Nb3Co2PdSi3 (P3m1)

Nb3Co2PdSi3 was built from Hf3Co2NiSi3 (P3m1; itself made from CoSi2 by substitution) by replacing Hf by Nb, then replacing Ni by Pd.

Method
We optimised the atoms and lattice with plane-wave r2SCAN in VASP, keeping the symmetry. We then ran PBEsol+SOC (VASP) on the result. For comparison we relaxed it with PBEsol (VASP) and the machine-learned potential SevenNet-l3i5.

Computing times, on virtual CPUs of a shared Intel Xeon server
Method | k-points | One run
r2SCAN (VASP) | 10×10×3 | 3.5 min on 4 CPUs
PBEsol (VASP) | 10×10×3 | 2 min on 1 CPU
PBEsol+SOC (VASP) | 10×10×3 | 9.5 min on 2 CPUs
MS1 (VASP) | 10×10×3 | 14 min on 1 CPU
LAK (VASP) | 10×10×3 | 12 min on 1 CPU
SevenNet-l3i5 | n/a | under 1 s on 1 CPU
One run is the wall time to compute the 9-atom cell from scratch, at fixed geometry with those k-points, plus any analysis of its bands, orbitals and charges, which differs between methods.

The properties listed below are for a state with no moment on Co. The density of states is a broadened average over interpolated bands, and can be 20% or more from the value at the Fermi level itself.

Structure
The crystal is trigonal (P3m1). Its primitive cell in extended XYZ format, in Å:
9
Lattice="0 1.9579 -3.3912 0 1.9579 3.3912 10.7456 0 0" pbc="T T T"
Si 1.166 1.958 -1.13
Si 4.437 1.958 1.13
Si 9.698 1.958 1.13
Co 3.598 1.958 -1.13
Co 6.973 1.958 1.13
Pd 0.138 0 0
Nb 8.106 0 0
Nb 2.824 0 0
Nb 6.044 1.958 -1.13

Properties
Method | Formation energy (eV/atom) | Volume per atom (Å³) | Bulk modulus (GPa) | Density of states at E_F (states/eV per atom)
r2SCAN | −0.262 | 15.86 | n/a | 0.44
PBEsol | −0.326 | 15.59 | n/a | 0.56
PBEsol+SOC | n/a | n/a | n/a | 0.55
SevenNet-l3i5 | −0.344 | 16.00 | 155 | n/a

It has no band gap in r2SCAN, and the states at the Fermi level are mainly Co d and Nb d.

Stability
At 0 K, SevenNet-l3i5 finds it unstable, with imaginary vibration in a supercell of 36 atoms (down to 31i cm⁻¹).